Relaxed structures: V2MoO8

Sheets with different numbers of (001) layers were taken from layered V2MoO8, stacked as in the bulk. Indices refer to the conventional cell of the ordered crystal (Cm). Each sheet stands free in vacuum, and its atoms and in-plane lattice relaxed.

V2MoO8 (Cm), relaxed in rVV10:
{"group": "Cm", "cell": {"a": 19.141, "b": 3.673, "c": 4.225, "beta": 90.01}, "sites": [["Mo", "2a", 0.4733, 0.5, 0.092], ["O", "2a", 0.0724, 0, 0.0127], ["O", "2a", 0.1617, 0, 0.4927], ["O", "2a", 0.1827, 0.5, 0.0129], ["O", "2a", 0.2656, 0, 0.9972], ["O", "2a", 0.2873, 0.5, 0.5192], ["O", "2a", 0.3752, 0.5, 0.0087], ["O", "2a", 0.4734, 0.5, 0.4978], ["O", "2a", 0.4741, 0, 0.99], ["V", "2a", 0.1628, 0, 0.114], ["V", "2a", 0.2848, 0.5, 0.8978]]}

V2MoO8 (Cm), relaxed in r2SCAN+rVV10:
{"group": "Cm", "cell": {"a": 18.887, "b": 3.633, "c": 4.146, "beta": 90.11}, "sites": [["Mo", "2a", 0.0267, 0, 0.908], ["O", "2a", 0.0259, 0.5, 0.0096], ["O", "2a", 0.0264, 0, 0.4995], ["O", "2a", 0.1249, 0, 0.9922], ["O", "2a", 0.2137, 0, 0.4818], ["O", "2a", 0.2344, 0.5, 0.0025], ["O", "2a", 0.3173, 0, 0.9877], ["O", "2a", 0.3375, 0.5, 0.507], ["O", "2a", 0.4275, 0.5, 0.9879], ["V", "2a", 0.2156, 0, 0.1009], ["V", "2a", 0.3368, 0.5, 0.888]]}

A sheet of V2MoO8 (Cm), 1 layer, relaxed in rVV10:
11
Lattice="9.5653 0.0006 0 -0.6915 3.5701 0 0 0 17.2489" pbc="T T F"
O 3.812 0.738 6.482
V 3.964 0.768 8.06
O 0.169 1.885 8.54
O 3.993 2.625 8.517
O 5.865 1.136 8.61
O 7.546 3.314 8.57
O 2.355 0.456 8.78
Mo 0.494 0.096 9.111
V 5.876 2.99 9.122
O 5.909 2.996 10.706
O 0.399 0.077 10.792

A sheet of V2MoO8 (Cm), 1 layer, relaxed in r2SCAN+rVV10:
11
Lattice="9.431 -0.0032 0 -0.6832 3.5274 0 0 0 17.2489" pbc="T T F"
O 3.74 0.724 6.538
V 3.909 0.757 8.093
O 0.177 1.864 8.545
O 3.938 2.593 8.537
O 7.444 3.272 8.53
O 5.788 1.121 8.595
O 2.329 0.451 8.824
Mo 0.483 0.094 9.111
V 5.799 2.953 9.095
O 5.85 2.963 10.656
O 0.351 0.068 10.767

A sheet of V2MoO8 (Cm), 2 layers, relaxed in rVV10:
22
Lattice="9.6023 -0.0011 0 -0.6948 3.5873 0 0 0 22.0075" pbc="T T F"
O 4.013 0.777 6.724
V 3.965 0.768 8.307
O 2.216 0.429 8.676
O 0.039 1.869 8.711
O 3.967 2.629 8.766
O 7.502 3.314 8.767
O 5.858 1.135 8.878
Mo 0.449 0.087 9.23
V 5.854 2.995 9.359
O 0.485 0.094 10.928
O 5.942 3.012 10.949
O 3.768 0.73 10.992
V 3.91 0.757 12.597
O 3.93 2.622 13.036
O 5.786 1.121 13.216
O 0.143 1.889 13.169
O 2.336 0.452 13.3
O 7.518 3.317 13.293
Mo 0.441 0.085 13.684
V 5.795 2.983 13.697
O 5.737 2.972 15.278
O 0.447 0.087 15.367

A sheet of V2MoO8 (Cm), 2 layers, relaxed in r2SCAN+rVV10:
22
Lattice="9.4693 -0.0069 0 -0.6873 3.5487 0 0 0 22.0075" pbc="T T F"
O 3.97 0.769 6.811
V 3.909 0.757 8.372
O 2.172 0.421 8.709
O 0.025 1.846 8.767
O 3.905 2.597 8.816
O 7.386 3.271 8.804
O 5.771 1.118 8.924
Mo 0.434 0.084 9.274
V 5.759 2.956 9.392
O 0.477 0.092 10.95
O 3.726 0.722 10.979
O 5.847 2.973 10.962
V 3.866 0.749 12.566
O 3.878 2.592 12.995
O 0.157 1.871 13.143
O 5.71 1.106 13.169
O 7.419 3.278 13.246
O 2.316 0.449 13.263
Mo 0.44 0.085 13.645
V 5.712 2.947 13.635
O 5.65 2.935 15.195
O 0.442 0.086 15.306
